Computed properties of RbCdBiCl6 (P312)

RbCdBiCl6 was modelled from CsCdBiBr6 (P312) by replacing Cs by Rb, then replacing Br by Cl.

The geometry is from HSE06 (VASP, 450 eV cutoff) under symmetry constraints. Single-point runs followed with the hybrid DD-r2SCANH (VASP). Values from r2SCAN (VASP) and the machine-learned potential PET-OMAD-S follow a separate relaxation.

Computing times, on virtual CPUs of a shared Intel Xeon server
Method | k-points | One run
HSE06 (VASP) | 3×3×3 | 4.7 min on 8 CPUs
r2SCAN (VASP) | 4×4×4 | 4 min on 1 CPU
LAK (VASP) | 4×4×4 | 5 min on 1 CPU
DD-r2SCANH (VASP) | 2×2×2 | 2.6 min on 2 CPUs
HSE06+BSE (VASP) | 4×4×3 | 27 min on 16 CPUs
PET-OMAD-S | n/a | under 1 s on 1 CPU
One run is the wall time to compute the 9-atom cell from scratch, at fixed geometry with those k-points, plus any analysis of its bands, orbitals and charges, which differs between methods. One run of DD-r2SCANH (VASP) leaves out the run for its permittivity. Semilocal runs correct the energies, forces and stresses of HSE06 (VASP) for a coarse k-mesh, and a single run's time leaves them out. The time of a method with +BSE in its name includes its semilocal bands and screening, but not the run whose gap it borrows.

Spin-orbit coupling is left out of the properties listed below, though the crystal holds Bi. DD-r2SCANH is a dielectric-dependent global hybrid on r2SCAN, whose share of exact exchange is 1/ε∞. By the cell's electronic permittivity in PBEsol, 1/ε∞ is 33.1%. The HSE06 k-mesh is coarse, which can put its gap about 0.05 eV off.

Property | Method and value
Band gap (eV) | HSE06 gives 5.02, r2SCAN gives 4.48, DD-r2SCANH gives 6.50
Formation energy (eV/atom) | HSE06 gives −1.354, r2SCAN gives −1.485, PET-OMAD-S gives −1.304
Volume per atom (Å³) | HSE06 gives 34.31, r2SCAN gives 33.47, PET-OMAD-S gives 32.95
Bulk modulus (GPa) | PET-OMAD-S gives 13
Harmonic-mean electron mass (m_e) | r2SCAN gives 1.189

In HSE06 the gap is indirect; the valence edge is mainly Cl p. LDA in the program VASP disagrees on the volume per atom, giving 30.21 Å³. TASK in the program GPAW has no result, as it didn't converge within the allowed steps. Excitons were added by the Bethe-Salpeter equation (HSE06+BSE, in VASP), on PBEsol bands moved rigidly to the gap of HSE06. In tests, such excitons' binding energies lay up to 35% above those of published calculations. The ions are held still. In a polar crystal their screening weakens the real binding, at times severalfold if it is well under 1 eV. The equation's k-mesh and limited bands can put its refractive index 5% off, or 10% near the absorption edge. HSE06's gap is often 1 to 3 eV too narrow in a wide-gap crystal, and about 1 eV in a thin film, which puts the excitons too low by as much, and an index up to 15% too high. In HSE06+BSE, the lowest direct exciton's binding energy is 1.26 eV, the lowest bright exciton's energy is 3.82 eV and the mean refractive index at 589 nm is 2.00. The binding energy counts from the smallest direct gap, and that exciton is bright.

At 0 K, PET-OMAD-S finds no imaginary vibration in a supercell of 72 atoms.

data_RbCdBiCl6
_symmetry_space_group_name_H-M 'P312'
_symmetry_Int_Tables_number 149
_cell_length_a 7.021
_cell_length_b 7.021
_cell_length_c 7.234
_cell_angle_alpha 90
_cell_angle_beta 90
_cell_angle_gamma 120
loop_
_atom_site_label
_atom_site_fract_x
_atom_site_fract_y
_atom_site_fract_z
Cl1 0.6303 0.0073 0.2889
Cd1 0.6667 0.3333 0.5
Rb1 0 0 0
Bi1 0.3333 0.6667 0.5

Rb has 6 Cl at 3.35 Å; Cd has 6 Cl at 2.66 Å; Bi has 6 Cl at 2.72 Å.